Relaxed structures: YCl3

Sheets with different numbers of (001) layers were taken from layered YCl3, stacked as in the bulk. Each sheet stands free in vacuum, and its atoms and in-plane lattice relaxed.

YCl3 (C2/m), relaxed in PBE+D3(BJ) (GPAW):
{"group": "C2/m", "cell": {"a": 6.824, "b": 11.768, "c": 6.306, "beta": 111.13}, "sites": [["Cl", "4i", 0.2227, 0, 0.2542], ["Cl", "8j", 0.2414, 0.1768, 0.7547], ["Y", "4g", 0, 0.1663, 0]]}

A sheet of YCl3 (C2/m), 1 layer, relaxed in PBE+D3(BJ) (GPAW):
8
Lattice="6.8101 -0.0129 0 -3.3938 5.9042 0 0 0 15.9969" pbc="T T F"
Cl 0.474 0.817 6.511
Cl 4.169 2.941 6.511
Cl 0.482 5.079 6.511
Y 5.109 0.973 7.998
Y -1.693 4.918 7.998
Cl 2.934 0.812 9.486
Cl -0.753 2.95 9.486
Cl 2.943 5.075 9.486

A sheet of YCl3 (C2/m), 2 layers, relaxed in PBE+D3(BJ) (GPAW):
16
Lattice="6.8006 -0.0062 0 -3.3833 5.8993 0 0 0 21.928" pbc="T T F"
Cl 0.467 0.805 6.474
Cl 4.161 2.945 6.489
Cl 0.489 5.074 6.489
Y 5.104 0.976 7.973
Y -1.688 4.915 7.973
Cl 2.91 0.851 9.43
Cl -0.707 2.948 9.43
Cl 2.941 5.072 9.464
Cl 5.026 1.101 12.498
Cl 1.612 2.779 12.464
Cl -1.541 4.909 12.498
Y 2.832 0.976 13.955
Y -0.56 2.943 13.955
Cl 4.063 2.777 15.439
Cl 0.392 4.906 15.439
Cl 0.669 1.153 15.454
